Relaxed structures: PdAgCuS4

Hydrostatic pressure was applied to PdAgCuS4. The atoms and the lattice relaxed at each pressure.

PdAgCuS4 (Imma), relaxed in PBEsol (VASP):
{"group": "Imma", "cell": {"a": 6.709, "b": 7.048, "c": 10.664}, "sites": [["Ag", "4e", 0, 0.25, 0.6534], ["Cu", "4c", 0.25, 0.25, 0.25], ["Pd", "4a", 0, 0, 0], ["S", "8h", 0, 0.0344, 0.2211], ["S", "8i", 0.2368, 0.25, 0.0075]]}

PdAgCuS4 (Imma), at 1.5 GPa, relaxed in r2SCAN (VASP):
{"group": "Imma", "cell": {"a": 6.658, "b": 7.056, "c": 10.927}, "sites": [["Ag", "4e", 0, 0.25, 0.6605], ["Cu", "4c", 0.25, 0.25, 0.25], ["Pd", "4a", 0, 0, 0], ["S", "8h", 0, 0.037, 0.2168], ["S", "8i", 0.2409, 0.25, 0.0015]]}

PdAgCuS4 (Imma), at 1.5 GPa, relaxed in PBEsol (VASP):
{"group": "Imma", "cell": {"a": 6.661, "b": 7.012, "c": 10.619}, "sites": [["Ag", "4e", 0, 0.25, 0.6529], ["Cu", "4c", 0.25, 0.25, 0.25], ["Pd", "4a", 0, 0, 0], ["S", "8h", 0, 0.033, 0.2213], ["S", "8i", 0.2385, 0.25, 0.0089]]}

PdAgCuS4 (Imma), at 3 GPa, relaxed in r2SCAN (VASP):
{"group": "Imma", "cell": {"a": 6.617, "b": 7.017, "c": 10.87}, "sites": [["Ag", "4e", 0, 0.25, 0.6596], ["Cu", "4c", 0.25, 0.25, 0.25], ["Pd", "4a", 0, 0, 0], ["S", "8h", 0, 0.0355, 0.2173], ["S", "8i", 0.2426, 0.25, 0.0034]]}

PdAgCuS4 (Imma), at 3 GPa, relaxed in PBEsol (VASP):
{"group": "Imma", "cell": {"a": 6.613, "b": 6.977, "c": 10.585}, "sites": [["Ag", "4e", 0, 0.25, 0.6526], ["Cu", "4c", 0.25, 0.25, 0.25], ["Pd", "4a", 0, 0, 0], ["S", "8h", 0, 0.0318, 0.2213], ["S", "8i", 0.2403, 0.25, 0.0102]]}

PdAgCuS4 (Imma), at 6 GPa, relaxed in r2SCAN (VASP):
{"group": "Imma", "cell": {"a": 6.539, "b": 6.947, "c": 10.786}, "sites": [["Ag", "4e", 0, 0.25, 0.6583], ["Cu", "4c", 0.25, 0.25, 0.25], ["Pd", "4a", 0, 0, 0], ["S", "8h", 0, 0.033, 0.2176], ["S", "8i", 0.2457, 0.25, 0.0064]]}

PdAgCuS4 (Imma), at 6 GPa, relaxed in PBEsol (VASP):
{"group": "Imma", "cell": {"a": 6.515, "b": 6.909, "c": 10.554}, "sites": [["Ag", "4e", 0, 0.25, 0.6526], ["Cu", "4c", 0.25, 0.25, 0.25], ["Pd", "4a", 0, 0, 0], ["S", "8h", 0, 0.0296, 0.2206], ["S", "8i", 0.2441, 0.25, 0.0123]]}
